Relaxed structures: Cd2Zn2Se3Te

In Cd2Zn2Se3Te, every Cd atom was replaced by Mg, Hg or Pb. Each began in the structure of Cd2Zn2Se3Te, and the atoms and the lattice relaxed within its symmetry.

Cd2Zn2Se3Te (C2), relaxed in PBEsol (VASP):
{"group": "C2", "cell": {"a": 13.2, "b": 5.985, "c": 5.993, "beta": 116.48}, "sites": [["Cd", "4c", 0.1289, 0.9992, 0.8693], ["Se", "2b", 0, 0.7353, 0.5], ["Se", "4c", 0.25, 0.2623, 0.7234], ["Te", "2a", 0, 0.2885, 0], ["Zn", "4c", 0.1301, 0.5212, 0.3923]]}

Mg2Zn2Se3Te (C2), relaxed in r2SCAN (VASP):
{"group": "C2", "cell": {"a": 13.146, "b": 5.946, "c": 5.937, "beta": 116.43}, "sites": [["Mg", "4c", 0.1317, 0.9964, 0.8662], ["Se", "2b", 0, 0.7476, 0.5], ["Se", "4c", 0.2499, 0.2645, 0.7331], ["Te", "2a", 0, 0.2753, 0], ["Zn", "4c", 0.1287, 0.5223, 0.3878]]}

Hg2Zn2Se3Te (C2), relaxed in r2SCAN (VASP):
{"group": "C2", "cell": {"a": 13.313, "b": 6.05, "c": 6.059, "beta": 116.47}, "sites": [["Hg", "4c", 0.1247, 0.9997, 0.8714], ["Se", "2b", 0, 0.7295, 0.5], ["Se", "4c", 0.2494, 0.2602, 0.7211], ["Te", "2a", 0, 0.2968, 0], ["Zn", "4c", 0.1328, 0.5215, 0.3973]]}

Pb2Zn2Se3Te (C2), unstable to distortion according to a learned potential, relaxed in r2SCAN (VASP):
{"group": "C2", "cell": {"a": 12.813, "b": 6.394, "c": 6.746, "beta": 115.46}, "sites": [["Pb", "4c", 0.137, 0.9869, 0.8737], ["Se", "2b", 0, 0.7159, 0.5], ["Se", "4c", 0.2415, 0.2677, 0.6737], ["Te", "2a", 0, 0.3253, 0], ["Zn", "4c", 0.1304, 0.5194, 0.3874]]}

Hg2Zn2Se3Te (C2), held on the lattice of Cd2Zn2Se3Te, relaxed in PBEsol (VASP):
{"group": "C2", "cell": {"a": 13.2, "b": 5.985, "c": 5.993, "beta": 116.48}, "sites": [["Hg", "4c", 0.1255, 0.9997, 0.8728], ["Se", "2b", 0, 0.7316, 0.5], ["Se", "4c", 0.2494, 0.2591, 0.7221], ["Te", "2a", 0, 0.2967, 0], ["Zn", "4c", 0.1323, 0.5216, 0.3978]]}

Hg2Zn2Se3Te (C2), held on the lattice of Cd2Zn2Se3Te, relaxed in r2SCAN (VASP):
{"group": "C2", "cell": {"a": 13.28, "b": 6.028, "c": 6.041, "beta": 116.51}, "sites": [["Hg", "4c", 0.1249, 0.9996, 0.8715], ["Se", "2b", 0, 0.7294, 0.5], ["Se", "4c", 0.2493, 0.2602, 0.7209], ["Te", "2a", 0, 0.2967, 0], ["Zn", "4c", 0.1327, 0.5218, 0.3968]]}
